Ni3Cu3Ga2 (Pmmm)

This crystal was modelled from Pd3Cu3Ga2 (Pmmm) by replacing Pd by Ag, then replacing Ag by Ni.

Method
Structure relaxed by r2SCAN in a DFT program. Relaxed separately: the hybrid HSE06, PBEsol and the machine-learned potential PET-OMat-S.

Computing times, on virtual CPUs of a shared Intel Xeon server
Method | k-points | One run
r2SCAN | 9×10×5 | 1.9 min on 1 CPU
PBEsol | 9×10×5 | 60 s on 1 CPU
r2SCAN (second run) | 9×10×5 | 85 s on 1 CPU
HSE06 | 7×8×4 | 98 s on 4 CPUs
PET-OMat-S | n/a | under 1 s on 1 CPU
One run is the wall time to compute the 8-atom cell from scratch, at fixed geometry with those k-points, plus any analysis of its bands, orbitals and charges, which differs between methods.

The properties listed below are for a state with no moment on Ni. HSE06 tends to make a metal's bands too wide and its moments too large, so a GGA is often nearer to measurement. The density of states is a broadened average over interpolated bands, and can be 20% or more from the value at the Fermi level itself.

Properties
Property | r2SCAN | HSE06 | PBEsol | PET-OMat-S
Formation energy (eV/atom) | −0.220 | −0.236 | −0.259 | −0.231
Volume per atom (Å³) | 11.51 | 11.73 | 11.41 | 11.89
Bulk modulus (GPa) | 178 | 160 | 182 | 155
Density of states at E_F (states/eV per atom) | 0.34 | 0.20 | 0.36 | n/a
Shear modulus (GPa) | 76 | 69 | 77 | 64
Debye temperature from elasticity (K) | 425 | 406 | 428 | 393
Highest phonon at Γ (cm⁻¹) | n/a | 263 | 272 | 260

It has no band gap in r2SCAN. It has none in HSE06 either. With 12×13×6 k-points in place of 9×10×5, r2SCAN gives a density of states at E_F of 0.30 states/eV per atom.

Stability
At 0 K, PBEsol finds no imaginary vibration at the zone centre.

Structure
The crystal is orthorhombic (Pmmm). Its primitive cell in POSCAR format:
Ni3Cu3Ga2
1.0
3.6238 0 0
0 3.6769 0
0 0 6.9079
Cu Ga Ni
3 2 3
Direct
0.5 0.5 0.5
0 0.5 0.2482
0 0.5 0.7518
0.5 0 0.2432
0.5 0 0.7568
0 0 0
0 0 0.5
0.5 0.5 0